Relaxed structures: V3GeSe8

Biaxial strain was applied to a sheet of V3GeSe8 in its plane. Positive strain is tensile. Only the atoms relaxed in the strained cells.

A sheet of V3GeSe8, spin-polarized, unstable to distortion according to a learned potential, relaxed in PBE (VASP):
12
Lattice="7.0059 0 0 -3.503 6.0483 0 0 0 16.1163" pbc="T T F"
Se 1.811 1.034 6.544
Se 5.195 1.034 6.544
Se 3.503 3.948 6.542
Se 0 4.03 6.532
Ge 0 0 8.058
V 3.503 0 8.058
V -1.751 3.024 8.058
V 1.751 3.024 8.058
Se 3.503 2.018 9.584
Se 0 2.1 9.574
Se -1.692 5.015 9.572
Se 1.692 5.015 9.572

A sheet of V3GeSe8, +1.2% biaxial strain in its plane, spin-polarized, relaxed in PBE (VASP):
12
Lattice="7.09 0 0 -3.545 6.1208 0 0 0 16.1163" pbc="T T F"
Se 0 4.079 6.545
Se 1.835 1.047 6.563
Se 5.255 1.047 6.563
Se 3.545 3.992 6.56
Ge 0 0 8.058
V 3.545 0 8.058
V -1.773 3.06 8.058
V 1.773 3.06 8.058
Se 3.545 2.042 9.572
Se 0 2.129 9.556
Se -1.71 5.074 9.553
Se 1.71 5.074 9.553

A sheet of V3GeSe8, +2.4% biaxial strain in its plane, spin-polarized, relaxed in PBE (VASP):
12
Lattice="7.1741 0 0 -3.587 6.1934 0 0 0 16.1163" pbc="T T F"
Se 1.859 1.061 6.582
Se 5.315 1.061 6.582
Se 3.587 4.036 6.579
Se 0 4.127 6.558
Ge 0 0 8.058
V 3.587 0 8.058
V -1.794 3.097 8.058
V 1.794 3.097 8.058
Se 0 2.157 9.538
Se -1.728 5.132 9.534
Se 1.728 5.132 9.534
Se 3.587 2.066 9.559

A sheet of V3GeSe8, +4.8% biaxial strain in its plane, spin-polarized, relaxed in PBE (VASP):
12
Lattice="7.3422 0 0 -3.6711 6.3386 0 0 0 16.1163" pbc="T T F"
Se 1.909 1.09 6.622
Se 5.434 1.09 6.622
Se 3.671 4.123 6.616
Se 0 4.225 6.584
Ge 0 0 8.058
V 3.671 0 8.058
V -1.836 3.169 8.058
V 1.836 3.169 8.058
Se 3.671 2.113 9.532
Se 0 2.216 9.5
Se -1.763 5.249 9.495
Se 1.763 5.249 9.495
